Relaxed structures: NiCu

In NiCu, every Cu atom was replaced by Mn, Pd or Ag. Each began in the structure of NiCu, and the atoms and the lattice relaxed within its symmetry.

NiCu (R-3m), spin-polarized, relaxed in AM05 (VASP):
{"group": "R-3m", "cell": {"a": 2.475, "c": 24.369}, "sites": [["Cu", "6c", 0, 0, 0.376], ["Ni", "6c", 0, 0, 0.1262]]}

NiCu (R-3m), spin-polarized, relaxed in TM (VASP):
{"group": "R-3m", "cell": {"a": 2.475, "c": 24.402}, "sites": [["Cu", "6c", 0, 0, 0.3759], ["Ni", "6c", 0, 0, 0.126]]}

NiCu (R-3m), spin-polarized, relaxed in HSE06 (our DFT code):
{"group": "R-3m", "cell": {"a": 2.521, "c": 25.128}, "sites": [["Cu", "6c", 0, 0, 0.3756], ["Ni", "6c", 0, 0, 0.126]]}

NiMn (R-3m), spin-polarized, relaxed in r2SCAN (our DFT code):
{"group": "R-3m", "cell": {"a": 2.617, "c": 24.728}, "sites": [["Mn", "6c", 0, 0, 0.3783], ["Ni", "6c", 0, 0, 0.1265]]}

NiMn (R-3m), spin-polarized, relaxed in PBEsol (our DFT code):
{"group": "R-3m", "cell": {"a": 2.441, "c": 24.01}, "sites": [["Mn", "6c", 0, 0, 0.3731], ["Ni", "6c", 0, 0, 0.1243]]}

NiMn (R-3m), spin-polarized, relaxed in HSE06 (our DFT code):
{"group": "R-3m", "cell": {"a": 2.758, "c": 25.164}, "sites": [["Mn", "6c", 0, 0, 0.3842], ["Ni", "6c", 0, 0, 0.1281]]}

NiPd (R-3m), spin-polarized, relaxed in r2SCAN (our DFT code):
{"group": "R-3m", "cell": {"a": 2.667, "c": 25.271}, "sites": [["Ni", "6c", 0, 0, 0.13], ["Pd", "6c", 0, 0, 0.3802]]}

NiPd (R-3m), spin-polarized, relaxed in HSE06 (our DFT code) (doubtful):
{"group": "R-3m", "cell": {"a": 2.712, "c": 25.765}, "sites": [["Ni", "6c", 0, 0, 0.1256], ["Pd", "6c", 0, 0, 0.3792]]}

NiAg (R-3m), spin-polarized, relaxed in r2SCAN (our DFT code):
{"group": "R-3m", "cell": {"a": 2.723, "c": 26.218}, "sites": [["Ag", "6c", 0, 0, 0.3812], ["Ni", "6c", 0, 0, 0.1324]]}

NiAg (R-3m), spin-polarized, relaxed in PBEsol (our DFT code):
{"group": "R-3m", "cell": {"a": 2.701, "c": 25.912}, "sites": [["Ag", "6c", 0, 0, 0.3808], ["Ni", "6c", 0, 0, 0.1318]]}

NiAg (R-3m), spin-polarized, relaxed in AM05 (VASP):
{"group": "R-3m", "cell": {"a": 2.697, "c": 25.906}, "sites": [["Ag", "6c", 0, 0, 0.3808], ["Ni", "6c", 0, 0, 0.1317]]}

NiAg (R-3m), spin-polarized, relaxed in TM (VASP):
{"group": "R-3m", "cell": {"a": 2.71, "c": 25.939}, "sites": [["Ag", "6c", 0, 0, 0.3807], ["Ni", "6c", 0, 0, 0.1319]]}

NiAg (R-3m), spin-polarized, relaxed in HSE06 (our DFT code):
{"group": "R-3m", "cell": {"a": 2.751, "c": 26.73}, "sites": [["Ag", "6c", 0, 0, 0.3804], ["Ni", "6c", 0, 0, 0.1313]]}

NiPd (R-3m), held on the lattice of NiCu, spin-polarized, relaxed in r2SCAN (our DFT code):
{"group": "R-3m", "cell": {"a": 2.488, "c": 24.512}, "sites": [["Ni", "6c", 0, 0, 0.1299], ["Pd", "6c", 0, 0, 0.3798]]}

NiPd (R-3m), held on the lattice of NiCu, spin-polarized, relaxed in PBEsol (our DFT code):
{"group": "R-3m", "cell": {"a": 2.476, "c": 24.389}, "sites": [["Ni", "6c", 0, 0, 0.1296], ["Pd", "6c", 0, 0, 0.3796]]}

NiPd (R-3m), held on the lattice of NiCu, spin-polarized, relaxed in HSE06 (our DFT code):
{"group": "R-3m", "cell": {"a": 2.521, "c": 25.162}, "sites": [["Ni", "6c", 0, 0, 0.1271], ["Pd", "6c", 0, 0, 0.3792]]}
